Relaxed structures: PdCu3

Biaxial strain was applied to PdCu3 in the (111) plane. Positive strain is tensile. The atoms and the rest of the lattice relaxed, so that the only stress is the imposed one.

PdCu3 (Pm-3m), -1% biaxial strain in the (111) plane, relaxed in r2SCAN (our DFT code):
{"group": "R-3m", "cell": {"a": 5.143, "c": 6.414}, "sites": [["Cu", "9e", 0, 0.5, 0], ["Pd", "3a", 0, 0, 0]]}

PdCu3 (Pm-3m), -1% biaxial strain in the (111) plane, relaxed in PBEsol (our DFT code):
{"group": "R-3m", "cell": {"a": 5.117, "c": 6.383}, "sites": [["Cu", "9e", 0, 0.5, 0], ["Pd", "3a", 0, 0, 0]]}

PdCu3 (Pm-3m), -1% biaxial strain in the (111) plane, relaxed in WC (GPAW):
{"group": "R-3m", "cell": {"a": 5.136, "c": 6.408}, "sites": [["Cu", "9e", 0, 0.5, 0], ["Pd", "3a", 0, 0, 0]]}

PdCu3 (Pm-3m), -1% biaxial strain in the (111) plane, relaxed in r2SCAN+SOC (our DFT code):
{"group": "R-3m", "cell": {"a": 5.142, "c": 6.414}, "sites": [["Cu", "9e", 0, 0.5, 0], ["Pd", "3a", 0, 0, 0]]}

PdCu3 (Pm-3m), +1% biaxial strain in the (111) plane, relaxed in r2SCAN (our DFT code):
{"group": "R-3m", "cell": {"a": 5.246, "c": 6.311}, "sites": [["Cu", "9e", 0, 0.5, 0], ["Pd", "3a", 0, 0, 0]]}

PdCu3 (Pm-3m), +1% biaxial strain in the (111) plane, relaxed in PBEsol (our DFT code):
{"group": "R-3m", "cell": {"a": 5.22, "c": 6.279}, "sites": [["Cu", "9e", 0, 0.5, 0], ["Pd", "3a", 0, 0, 0]]}

PdCu3 (Pm-3m), +1% biaxial strain in the (111) plane, relaxed in WC (GPAW):
{"group": "R-3m", "cell": {"a": 5.24, "c": 6.3}, "sites": [["Cu", "9e", 0, 0.5, 0], ["Pd", "3a", 0, 0, 0]]}

PdCu3 (Pm-3m), +1% biaxial strain in the (111) plane, relaxed in r2SCAN+SOC (our DFT code):
{"group": "R-3m", "cell": {"a": 5.246, "c": 6.31}, "sites": [["Cu", "9e", 0, 0.5, 0], ["Pd", "3a", 0, 0, 0]]}

PdCu3 (Pm-3m), +2% biaxial strain in the (111) plane, relaxed in r2SCAN (our DFT code):
{"group": "R-3m", "cell": {"a": 5.298, "c": 6.259}, "sites": [["Cu", "9e", 0, 0.5, 0], ["Pd", "3a", 0, 0, 0]]}

PdCu3 (Pm-3m), +2% biaxial strain in the (111) plane, relaxed in PBEsol (our DFT code):
{"group": "R-3m", "cell": {"a": 5.272, "c": 6.227}, "sites": [["Cu", "9e", 0, 0.5, 0], ["Pd", "3a", 0, 0, 0]]}

PdCu3 (Pm-3m), +2% biaxial strain in the (111) plane, relaxed in WC (GPAW):
{"group": "R-3m", "cell": {"a": 5.291, "c": 6.248}, "sites": [["Cu", "9e", 0, 0.5, 0], ["Pd", "3a", 0, 0, 0]]}

PdCu3 (Pm-3m), +2% biaxial strain in the (111) plane, relaxed in r2SCAN+SOC (our DFT code):
{"group": "R-3m", "cell": {"a": 5.298, "c": 6.258}, "sites": [["Cu", "9e", 0, 0.5, 0], ["Pd", "3a", 0, 0, 0]]}

PdCu3 (Pm-3m), +2% biaxial strain in the (111) plane, other dimensions held, relaxed in r2SCAN (our DFT code):
{"group": "R-3m", "cell": {"a": 5.298, "c": 6.362}, "sites": [["Cu", "9e", 0, 0.5, 0], ["Pd", "3a", 0, 0, 0]]}

PdCu3 (Pm-3m), +2% biaxial strain in the (111) plane, other dimensions held, relaxed in PBEsol (our DFT code):
{"group": "R-3m", "cell": {"a": 5.272, "c": 6.33}, "sites": [["Cu", "9e", 0, 0.5, 0], ["Pd", "3a", 0, 0, 0]]}

PdCu3 (Pm-3m), +2% biaxial strain in the (111) plane, other dimensions held, relaxed in WC (GPAW):
{"group": "R-3m", "cell": {"a": 5.291, "c": 6.354}, "sites": [["Cu", "9e", 0, 0.5, 0], ["Pd", "3a", 0, 0, 0]]}

PdCu3 (Pm-3m), +2% biaxial strain in the (111) plane, other dimensions held, relaxed in r2SCAN+SOC (our DFT code):
{"group": "R-3m", "cell": {"a": 5.298, "c": 6.362}, "sites": [["Cu", "9e", 0, 0.5, 0], ["Pd", "3a", 0, 0, 0]]}
